Relaxed structures: Nb4ZnAlC2

In Nb4ZnAlC2, every Zn atom was replaced by Li, Ag or Hg. Each began in the structure of Nb4ZnAlC2, and the atoms and the lattice relaxed within its symmetry.

Nb4ZnAlC2 (P-6m2), relaxed in r2SCAN (VASP):
{"group": "P-6m2", "cell": {"a": 3.128, "c": 13.768}, "sites": [["Al", "1b", 0, 0, 0.5], ["C", "2h", "1/3", "2/3", 0.247], ["Nb", "2g", 0, 0, 0.1605], ["Nb", "2i", "2/3", "1/3", 0.3371], ["Zn", "1e", "2/3", "1/3", 0]]}

Nb4LiAlC2 (P-6m2), relaxed in PBEsol (VASP):
{"group": "P-6m2", "cell": {"a": 3.092, "c": 14.456}, "sites": [["Al", "1b", 0, 0, 0.5], ["C", "2h", "1/3", "2/3", 0.2591], ["Li", "1e", "2/3", "1/3", 0], ["Nb", "2g", 0, 0, 0.1773], ["Nb", "2i", "2/3", "1/3", 0.3449]]}

Nb4AgAlC2 (P-6m2), relaxed in PBEsol (VASP):
{"group": "P-6m2", "cell": {"a": 3.107, "c": 13.946}, "sites": [["Ag", "1e", "2/3", "1/3", 0], ["Al", "1b", 0, 0, 0.5], ["C", "2h", "1/3", "2/3", 0.2517], ["Nb", "2g", 0, 0, 0.1672], ["Nb", "2i", "2/3", "1/3", 0.3394]]}

Nb4HgAlC2 (P-6m2), relaxed in PBEsol (VASP):
{"group": "P-6m2", "cell": {"a": 3.143, "c": 13.936}, "sites": [["Al", "1b", 0, 0, 0.5], ["C", "2h", "1/3", "2/3", 0.2539], ["Hg", "1e", "2/3", "1/3", 0], ["Nb", "2g", 0, 0, 0.1711], ["Nb", "2i", "2/3", "1/3", 0.3404]]}

Nb4LiAlC2 (P-6m2), held on the lattice of Nb4ZnAlC2, relaxed in r2SCAN (VASP):
{"group": "P-6m2", "cell": {"a": 3.128, "c": 13.769}, "sites": [["Al", "1b", 0, 0, 0.5], ["C", "2h", "1/3", "2/3", 0.2536], ["Li", "1e", "2/3", "1/3", 0], ["Nb", "2g", 0, 0, 0.1688], ["Nb", "2i", "2/3", "1/3", 0.3432]]}

Nb4LiAlC2 (P-6m2), held on the lattice of Nb4ZnAlC2, relaxed in PBEsol (VASP):
{"group": "P-6m2", "cell": {"a": 3.113, "c": 13.656}, "sites": [["Al", "1b", 0, 0, 0.5], ["C", "2h", "1/3", "2/3", 0.2528], ["Li", "1e", "2/3", "1/3", 0], ["Nb", "2g", 0, 0, 0.1685], ["Nb", "2i", "2/3", "1/3", 0.3419]]}
